Crystal record: BiCuHf2N4 (Cmcm)

This crystal was built from LaCuHf2N4 (Cmcm) by replacing La by Y, then replacing Y by Bi.

How was it computed?
PBEsol: plane-wave DFT (our DFT code), gave the structure
HSE06: hybrid DFT (our DFT code), at the PBEsol geometry
PET-OMat-S: machine-learned potential, relaxed for itself
r2SCAN: meta-GGA DFT (VASP), at the PBEsol geometry

Computing times, on virtual CPUs of a shared AMD EPYC server
Method | k-points | One run
PBEsol (our DFT code) | 10×10×3 | 2.4 min on 1 CPU
r2SCAN (VASP) | 10×10×3 | not given
HISS (our DFT code) | 6×6×2 | 1.8 min on 8 CPUs
HSE06 (our DFT code) | 10×10×3 | 4.2 min on 16 CPUs
PET-OMat-S | n/a | under 1 s on 1 CPU
One run is the wall time to compute the 16-atom cell from scratch, at fixed geometry with those k-points, plus any analysis of its bands, orbitals and charges, which differs between methods.

A machine-learned potential finds that this structure, once disturbed, distorts and gains at least 24 meV per atom. Spin-orbit coupling is left out of the properties listed below, though the crystal holds Bi.

Where are the atoms?
data_BiCuHf2N4
_symmetry_space_group_name_H-M 'Cmcm'
_symmetry_Int_Tables_number 63
_cell_length_a 3.269
_cell_length_b 10.888
_cell_length_c 11.368
_cell_angle_alpha 90
_cell_angle_beta 90
_cell_angle_gamma 90
loop_
_atom_site_label
_atom_site_fract_x
_atom_site_fract_y
_atom_site_fract_z
N1 0 0 0
N2 0 0.559 0.25
N3 0 0.26 0.0993
Cu1 0 0.1851 0.25
Bi1 0 0.0895 0.75
Hf1 0 0.6351 0.0546

What does the calculation predict?
Property | Method and value
Band gap (eV) | PBEsol gives 0.05, HSE06 gives 0.76, r2SCAN gives 0.25
Formation energy (eV/atom) | PBEsol gives −0.732, PET-OMat-S gives −0.708
Volume per atom (Å³) | PBEsol gives 12.64, PET-OMat-S gives 13.42
Bulk modulus (GPa) | PET-OMat-S gives 80

In VASP, PBEsol gives a formation energy of −0.805 eV/atom. The hybrid HISS in our DFT code disagrees on the band gap, giving 1.06 eV. Local-orbital WC in the program SIESTA disagrees on the formation energy, giving −0.954 eV/atom.

What is known of its stability?
At 0 K, PET-OMat-S finds it unstable, with imaginary vibration at the zone centre (down to 97i cm⁻¹).